Cubic Cd2Y from first principles

Cd2Y was modelled from Mg2Y (Fd-3m) by replacing Mg by Cd.

Method
Our DFT code relaxed the cell in r2SCAN, with our DFT code's soft PAW datasets, plane waves to 500 eV, Gaussian smearing of 0.1 eV. A copy was also relaxed with PBEsol (our DFT code).

Computing times, on virtual CPUs of a shared AMD EPYC server
Method | k-points | One run
r2SCAN (our DFT code) | 8×8×8 | 34 s on 1 CPU
PBEsol (our DFT code) | 8×8×8 | 23 s on 1 CPU
MS2 (VASP) | 8×8×8 | not given
mBEEF (VASP) | 8×8×8 | not given
HSE06 (our DFT code) | 7×7×7 | 36 s on 8 CPUs
HISS+SOC (our DFT code) | 7×7×7 | 2.8 min on 16 CPUs
One run is the wall time to compute the 6-atom cell from scratch, at fixed geometry with those k-points, plus any analysis of its bands, orbitals and charges, which differs between methods.

The plasma energy is the unscreened one, from the bands' slopes on the Fermi surface, which was sampled on a fine grid of its own, and not on the k-mesh. It is not the plasmon's energy, which is shifted by transitions between bands. Among metals that have been measured, Drude fits to optical data mostly come within 10% of such values for simple and noble metals. They are up to about 40% lower for transition metals and their compounds, and lower still for strongly correlated ones. The resistivity is only the part that phonons cause in a perfect, ordered crystal, by the Boltzmann equation with harmonic phonons and no thermal expansion. In tests, half of 74 compounds measured 1.1 to 2 times r2SCAN's value, or 1.2 to 2.1 times PBEsol's, in part from their defects. A quarter measured more, carbides often several times as much, and a few about a third less than was computed.

Structure
The crystal is cubic (Fd-3m). Its primitive cell in POSCAR format:
Cd2Y
1.0
0 4.1532 4.1532
4.1532 0 4.1532
4.1532 4.1532 0
Cd Y
4 2
Direct
0.125 0.125 0.125
0.625 0.125 0.125
0.125 0.125 0.625
0.125 0.625 0.125
0.75 0.75 0.75
0.5 0.5 0.5

Properties
Property | Method and value
Formation energy (eV/atom) | r2SCAN gives −0.341, PBEsol gives −0.322
Volume per atom (Å³) | r2SCAN gives 23.88, PBEsol gives 23.04
Resistivity from phonons at 300 K (mean over directions), in μΩ cm | r2SCAN gives 41.2, PBEsol gives 51.5
Drude plasma energy (mean over directions), in eV | r2SCAN gives 4.01, PBEsol gives 3.74

It has no band gap in r2SCAN, and the states at the Fermi level are mainly Y d. It has none in HSE06 or HISS+SOC either.

Stability
At 0 K, r2SCAN finds no imaginary vibration in a supercell of 48 atoms.